Relaxed structures: LaP

Hydrostatic pressure was applied to LaP. The atoms and the lattice relaxed at each pressure.

LaP (Fm-3m), relaxed in PBEsol (VASP):
{"group": "Fm-3m", "cell": {"a": 5.977}, "sites": [["La", "4a", 0, 0, 0], ["P", "4b", 0, 0, 0.5]]}

LaP (Fm-3m), relaxed in LDA (Quantum ESPRESSO):
{"group": "Fm-3m", "cell": {"a": 5.939}, "sites": [["La", "4a", 0, 0, 0], ["P", "4b", 0, 0, 0.5]]}

LaP (Fm-3m), relaxed in rSCAN (GPAW):
{"group": "Fm-3m", "cell": {"a": 6.066}, "sites": [["La", "4a", 0, 0, 0], ["P", "4b", 0, 0, 0.5]]}

LaP (Fm-3m), at 2 GPa, relaxed in PBEsol (VASP):
{"group": "Fm-3m", "cell": {"a": 5.928}, "sites": [["La", "4a", 0, 0, 0], ["P", "4b", 0, 0, 0.5]]}

LaP (Fm-3m), at 2 GPa, relaxed in rSCAN (GPAW):
{"group": "Fm-3m", "cell": {"a": 6.016}, "sites": [["La", "4a", 0, 0, 0], ["P", "4b", 0, 0, 0.5]]}

LaP (Fm-3m), at 2 GPa, relaxed in LDA (CP2K):
{"group": "Fm-3m", "cell": {"a": 5.907}, "sites": [["La", "4a", 0, 0, 0], ["P", "4b", 0, 0, 0.5]]}

LaP (Fm-3m), at 4 GPa, relaxed in PBEsol (VASP):
{"group": "Fm-3m", "cell": {"a": 5.884}, "sites": [["La", "4a", 0, 0, 0], ["P", "4b", 0, 0, 0.5]]}

LaP (Fm-3m), at 4 GPa, relaxed in rSCAN (GPAW):
{"group": "Fm-3m", "cell": {"a": 5.971}, "sites": [["La", "4a", 0, 0, 0], ["P", "4b", 0, 0, 0.5]]}

LaP (Fm-3m), at 4 GPa, relaxed in LDA (CP2K):
{"group": "Fm-3m", "cell": {"a": 5.866}, "sites": [["La", "4a", 0, 0, 0], ["P", "4b", 0, 0, 0.5]]}

LaP (Fm-3m), at 6 GPa, relaxed in PBEsol (VASP):
{"group": "Fm-3m", "cell": {"a": 5.843}, "sites": [["La", "4a", 0, 0, 0], ["P", "4b", 0, 0, 0.5]]}

LaP (Fm-3m), at 6 GPa, relaxed in rSCAN (GPAW):
{"group": "Fm-3m", "cell": {"a": 5.929}, "sites": [["La", "4a", 0, 0, 0], ["P", "4b", 0, 0, 0.5]]}

LaP (Fm-3m), at 6 GPa, relaxed in LDA (CP2K):
{"group": "Fm-3m", "cell": {"a": 5.827}, "sites": [["La", "4a", 0, 0, 0], ["P", "4b", 0, 0, 0.5]]}

LaP (Fm-3m), at 8 GPa, relaxed in PBEsol (VASP):
{"group": "Fm-3m", "cell": {"a": 5.806}, "sites": [["La", "4a", 0, 0, 0], ["P", "4b", 0, 0, 0.5]]}

LaP (Fm-3m), at 8 GPa, relaxed in LDA (Quantum ESPRESSO):
{"group": "Fm-3m", "cell": {"a": 5.777}, "sites": [["La", "4a", 0, 0, 0], ["P", "4b", 0, 0, 0.5]]}

LaP (Fm-3m), at 8 GPa, relaxed in rSCAN (GPAW):
{"group": "Fm-3m", "cell": {"a": 5.89}, "sites": [["La", "4a", 0, 0, 0], ["P", "4b", 0, 0, 0.5]]}
